Crystal record: GaAlS3 (C2/m)

The starting structure is that of Ga2O3 (C2/m), with O replaced by S and half of the Ga replaced by Al in one ordered arrangement.

Method
The geometry is from PBEsol (GPAW, 400 eV cutoff) under symmetry constraints. Single-point runs followed with the hybrid HSE06@PBE (GPAW).

Computing times, on virtual CPUs of a shared server
Method | k-points | One run
PBEsol (GPAW) | 7×4×7 | 4 min on 2 CPUs
HSE06@PBE (GPAW) | 4×2×4 | 4.1 min on 2 CPUs
One run is the wall time to compute the 10-atom cell from scratch, at fixed geometry with those k-points, plus any analysis of its bands, orbitals and charges, which differs between methods.

The formation energy's elemental references include the S8 molecule.

Properties
Property | Method and value
Band gap (eV) | PBEsol gives 0.83, HSE06@PBE gives 1.79
Formation energy (eV/atom) | PBEsol gives −0.809
Volume per atom (Å³) | PBEsol gives 19.14
Bulk modulus (GPa) | PBEsol gives 77
Harmonic-mean electron mass (m_e) | PBEsol gives 0.599
Shear modulus (GPa) | PBEsol gives 34
Debye temperature from elasticity (K) | PBEsol gives 394

In PBEsol the gap is nearly direct; the valence edge is mainly S p; the conduction edge is mainly Ga s and S p. The machine-learned potential MACE-MPA-0 has no result, as it relaxes the parent to another structure.

Stability
At 0 K, PBEsol finds it unstable, with imaginary vibration at the zone centre (down to 30i cm⁻¹).

Structure
The crystal is monoclinic (C2/m). Its primitive cell in POSCAR format:
GaAlS3
1.0
0 3.6287 0
-1.6422 0 6.7888
7.7407 -1.8144 0.1161
Al S Ga
2 6 2
Direct
0.9116 0.199 0.8233
0.0884 0.801 0.1767
0.5022 0.7497 0.0043
0.4978 0.2503 0.9957
0.8286 0.4362 0.6573
0.1714 0.5638 0.3427
0.1802 0.1021 0.3605
0.8198 0.8979 0.6395
0.339 0.6854 0.6781
0.661 0.3146 0.3219

Al has 4 S at 2.23 to 2.31 Å; Ga has 6 S at 2.40 to 2.55 Å.